Computed properties of La5LuAs6 (C2/m)

This crystal was derived from La5YAs6 (C2/m) by replacing Y by Lu.

Method
VASP relaxed the cell in r2SCAN, with PBE PAW potentials (As, La, Lu), a 500 eV cutoff, Gaussian smearing of 0.1 eV. A copy was also relaxed with PBEsol (VASP) and the machine-learned potential SevenNet-0.

Computing times, on virtual CPUs of a shared Intel Xeon server
Method | k-points | One run
r2SCAN (VASP) | 5×5×4 | 5 min on 16 CPUs
PBEsol (VASP) | 5×5×4 | 2.4 min on 16 CPUs
MS-PBEl (VASP) | 5×5×4 | 11 min on 4 CPUs
HSE06 (VASP) | 6×6×4 | 72 min on 16 CPUs
SevenNet-0 | n/a | under 1 s on 1 CPU
One run is the wall time to compute the 12-atom cell from scratch, at fixed geometry with those k-points, plus any analysis of its bands, orbitals and charges, which differs between methods. HSE06 (VASP) takes its exact exchange from every second k-point along each axis.

The density of states is a broadened average over interpolated bands, and can be 20% or more from the value at the Fermi level itself. The k-mesh alone can make changes of about 3% in the density of states, so its trend here is hardly resolved.

Properties
Property | r2SCAN | PBEsol | SevenNet-0
Formation energy (eV/atom) | −1.809 | −1.505 | −1.546
Volume per atom (Å³) | 28.62 | 27.46 | 28.33
Bulk modulus (GPa) | n/a | n/a | 64
Density of states within 0.4 eV of E_F (states/eV per atom) | 0.09 | 0.17 | n/a

It has no band gap in r2SCAN, and the states at the Fermi level are mainly As p and La d. It has none in HSE06 either. PBEsol in the program GPAW has no result, as it didn't converge within the allowed steps.

Stability
At 0 K, SevenNet-0 finds no imaginary vibration at the zone centre.

Structure
The crystal is monoclinic (C2/m). Its primitive cell in extended XYZ format, in Å:
12
Lattice="3.7467 -6.4886 -0.0008 3.7467 6.4886 -0.0008 -2.5005 0 7.063" pbc="T T T"
As 0.077 0 5.256
As 4.916 0 1.805
As 3.706 -2.097 5.25
As 1.287 2.097 1.812
As 1.287 -2.097 1.812
As 3.706 2.097 5.25
Lu 2.496 0 3.531
La 0 0 0
La 3.747 -2.178 -0.001
La 3.747 2.178 -0.001
La 2.496 -4.33 3.531
La 2.496 4.33 3.531